Relaxed structures: PdZn3

In PdZn3, every Zn atom was replaced by Cu, Ga or In. Each began in the structure of PdZn3, and the atoms and the lattice relaxed within its symmetry.

PdZn3 (Cmcm), relaxed in r2SCAN (our DFT code):
{"group": "Cmcm", "cell": {"a": 5.363, "b": 9.424, "c": 4.426}, "sites": [["Pd", "4c", 0, 0.095, 0.75], ["Zn", "4c", 0, 0.4166, 0.25], ["Zn", "8g", 0.2461, 0.1616, 0.25]]}

PdZn3 (Cmcm), relaxed in PBEsol (our DFT code):
{"group": "Cmcm", "cell": {"a": 5.329, "b": 9.38, "c": 4.408}, "sites": [["Pd", "4c", 0, 0.0943, 0.75], ["Zn", "4c", 0, 0.4167, 0.25], ["Zn", "8g", 0.2462, 0.1619, 0.25]]}

PdZn3 (Cmcm), relaxed in AM05 (VASP):
{"group": "Cmcm", "cell": {"a": 5.338, "b": 9.371, "c": 4.411}, "sites": [["Pd", "4c", 0, 0.094, 0.75], ["Zn", "4c", 0, 0.4163, 0.25], ["Zn", "8g", 0.2461, 0.1618, 0.25]]}

PdZn3 (Cmcm), relaxed in SG4 (VASP):
{"group": "Cmcm", "cell": {"a": 5.343, "b": 9.38, "c": 4.416}, "sites": [["Pd", "4c", 0, 0.0939, 0.75], ["Zn", "4c", 0, 0.4163, 0.25], ["Zn", "8g", 0.2462, 0.1618, 0.25]]}

PdZn3 (Cmcm), relaxed in r2SCAN+SOC (our DFT code):
{"group": "Cmcm", "cell": {"a": 5.445, "b": 9.223, "c": 4.451}, "sites": [["Pd", "4c", 0, 0.1, 0.25], ["Zn", "4c", 0, 0.4093, 0.75], ["Zn", "8g", 0.2453, 0.155, 0.75]]}

PdCu3 (Cmcm), relaxed in r2SCAN (our DFT code):
{"group": "Cmcm", "cell": {"a": 5.27, "b": 8.86, "c": 4.269}, "sites": [["Cu", "4c", 0, 0.4083, 0.75], ["Cu", "8g", 0.2449, 0.3419, 0.25], ["Pd", "4c", 0, 0.0952, 0.25]]}

PdCu3 (Cmcm), relaxed in PBEsol (our DFT code):
{"group": "Cmcm", "cell": {"a": 5.223, "b": 8.843, "c": 4.252}, "sites": [["Cu", "4c", 0, 0.4099, 0.75], ["Cu", "8g", 0.2456, 0.3401, 0.25], ["Pd", "4c", 0, 0.0933, 0.25]]}

PdCu3 (Cmcm), relaxed in AM05 (VASP):
{"group": "Cmcm", "cell": {"a": 5.227, "b": 8.835, "c": 4.249}, "sites": [["Cu", "4c", 0, 0.4097, 0.75], ["Cu", "8g", 0.2459, 0.34, 0.25], ["Pd", "4c", 0, 0.0932, 0.25]]}

PdCu3 (Cmcm), relaxed in SG4 (VASP):
{"group": "Cmcm", "cell": {"a": 5.232, "b": 8.85, "c": 4.255}, "sites": [["Cu", "4c", 0, 0.4099, 0.75], ["Cu", "8g", 0.2459, 0.3399, 0.25], ["Pd", "4c", 0, 0.093, 0.25]]}

PdCu3 (Cmcm), relaxed in r2SCAN+SOC (our DFT code):
{"group": "Cmcm", "cell": {"a": 5.267, "b": 8.864, "c": 4.269}, "sites": [["Cu", "4c", 0, 0.4084, 0.75], ["Cu", "8g", 0.2449, 0.3417, 0.25], ["Pd", "4c", 0, 0.0951, 0.25]]}

PdGa3 (Cmcm), relaxed in PBEsol (our DFT code) (doubtful: it relaxed to a cell whose proportions differ from the given one's by over 8%):
{"group": "Cmcm", "cell": {"a": 5.043, "b": 11.333, "c": 4.613}, "sites": [["Ga", "4c", 0, 0.426, 0.25], ["Ga", "8g", 0.2479, 0.158, 0.25], ["Pd", "4c", 0, 0.1363, 0.75]]}

PdIn3 (Cmcm), relaxed in r2SCAN (our DFT code) (doubtful: two programs disagree under PBEsol):
{"group": "Cmcm", "cell": {"a": 5.744, "b": 14.184, "c": 4.737}, "sites": [["In", "4c", 0, 0.4305, 0.25], ["In", "8g", 0.2486, 0.1689, 0.25], ["Pd", "4c", 0, 0.1601, 0.75]]}

PdIn3 (Cmcm), relaxed in PBEsol (our DFT code) (doubtful: two programs disagree under PBEsol):
{"group": "Cmcm", "cell": {"a": 5.671, "b": 13.529, "c": 4.803}, "sites": [["In", "4c", 0, 0.4297, 0.25], ["In", "8g", 0.2467, 0.1669, 0.25], ["Pd", "4c", 0, 0.1552, 0.75]]}

PdIn3 (Cmcm), relaxed in SG4 (VASP) (doubtful: it relaxed to a cell whose proportions differ from the given one's by over 8%):
{"group": "Cmcm", "cell": {"a": 5.672, "b": 13.188, "c": 4.84}, "sites": [["In", "4c", 0, 0.4283, 0.25], ["In", "8g", 0.2459, 0.1657, 0.25], ["Pd", "4c", 0, 0.1513, 0.75]]}

PdCu3 (Cmcm), held on the lattice of PdZn3, relaxed in r2SCAN (our DFT code):
{"group": "Cmcm", "cell": {"a": 5.36, "b": 9.432, "c": 4.424}, "sites": [["Cu", "4c", 0, 0.4138, 0.25], ["Cu", "8g", 0.2468, 0.3369, 0.75], ["Pd", "4c", 0, 0.0915, 0.75]]}

PdCu3 (Cmcm), held on the lattice of PdZn3, relaxed in PBEsol (our DFT code):
{"group": "Cmcm", "cell": {"a": 5.328, "b": 9.382, "c": 4.408}, "sites": [["Cu", "4c", 0, 0.4142, 0.25], ["Cu", "8g", 0.2476, 0.3361, 0.75], ["Pd", "4c", 0, 0.0901, 0.75]]}

PdCu3 (Cmcm), held on the lattice of PdZn3, relaxed in SG4 (VASP):
{"group": "Cmcm", "cell": {"a": 5.343, "b": 9.379, "c": 4.416}, "sites": [["Cu", "4c", 0, 0.4139, 0.25], ["Cu", "8g", 0.2481, 0.3362, 0.75], ["Pd", "4c", 0, 0.0899, 0.75]]}
